Relaxed structures: Cs2IBr

In Cs2IBr, every Cs atom was replaced by K, Rb or Ag. Each began in the structure of Cs2IBr, and the atoms and the lattice relaxed within its symmetry.

Cs2IBr (P4/mmm), relaxed in PBE (GPAW):
{"group": "P4/mmm", "cell": {"a": 4.531, "c": 9.08}, "sites": [["Br", "1c", 0.5, 0.5, 0], ["Cs", "2g", 0, 0, 0.238], ["I", "1d", 0.5, 0.5, 0.5]]}

K2IBr (P4/mmm), relaxed in PBE (GPAW):
{"group": "P4/mmm", "cell": {"a": 4.188, "c": 8.372}, "sites": [["Br", "1c", 0.5, 0.5, 0], ["I", "1d", 0.5, 0.5, 0.5], ["K", "2g", 0, 0, 0.2382]]}

Rb2IBr (P4/mmm), relaxed in PBE (GPAW):
{"group": "P4/mmm", "cell": {"a": 4.347, "c": 8.699}, "sites": [["Br", "1c", 0.5, 0.5, 0], ["I", "1d", 0.5, 0.5, 0.5], ["Rb", "2g", 0, 0, 0.2381]]}

Ag2IBr (P4/mmm), unstable to distortion according to a learned potential, relaxed in PBE (GPAW):
{"group": "P4/mmm", "cell": {"a": 3.743, "c": 7.412}, "sites": [["Ag", "2g", 0, 0, 0.2403], ["Br", "1c", 0.5, 0.5, 0], ["I", "1d", 0.5, 0.5, 0.5]]}

Rb2IBr (P4/mmm), held on the lattice of Cs2IBr, relaxed in PBE (GPAW):
{"group": "P4/mmm", "cell": {"a": 4.531, "c": 9.081}, "sites": [["Br", "1c", 0.5, 0.5, 0], ["I", "1d", 0.5, 0.5, 0.5], ["Rb", "2g", 0, 0, 0.2399]]}
